Relaxed structures: LiAg2Ga

In LiAg2Ga, one Ag atom in 16 was replaced by Pd or Cd. All runs used one cell of 32 atoms, in which the atoms and the lattice relaxed.

Pd substituting for Ag in LiAg2Ga (Fm-3m), 1 in 16, relaxed in PBEsol (GPAW):
{"group": "F-43m", "cell": {"a": 12.474}, "sites": [["Ag", "4b", 0, 0, 0.5], ["Ag", "4c", 0.25, 0.25, 0.25], ["Ag", "4d", 0.25, 0.25, 0.75], ["Ag", "24f", 0, 0, 0.2499], ["Ag", "24g", 0.0012, 0.25, 0.75], ["Ga", "16e", 0.121, 0.121, 0.879], ["Ga", "16e", 0.1253, 0.1253, 0.3747], ["Li", "16e", 0.1242, 0.1242, 0.1242], ["Li", "16e", 0.1248, 0.1248, 0.6248], ["Pd", "4a", 0, 0, 0]]}

Cd substituting for Ag in LiAg2Ga (Fm-3m), 1 in 16, relaxed in PBEsol (GPAW):
{"group": "F-43m", "cell": {"a": 12.532}, "sites": [["Ag", "4b", 0, 0, 0.5], ["Ag", "4c", 0.25, 0.25, 0.25], ["Ag", "4d", 0.25, 0.25, 0.75], ["Ag", "24f", 0, 0, 0.2499], ["Ag", "24g", 0.0005, 0.25, 0.25], ["Cd", "4a", 0, 0, 0], ["Ga", "16e", 0.1248, 0.1248, 0.3752], ["Ga", "16e", 0.1276, 0.1276, 0.8724], ["Li", "16e", 0.1249, 0.1249, 0.6249], ["Li", "16e", 0.1268, 0.1268, 0.1268]]}
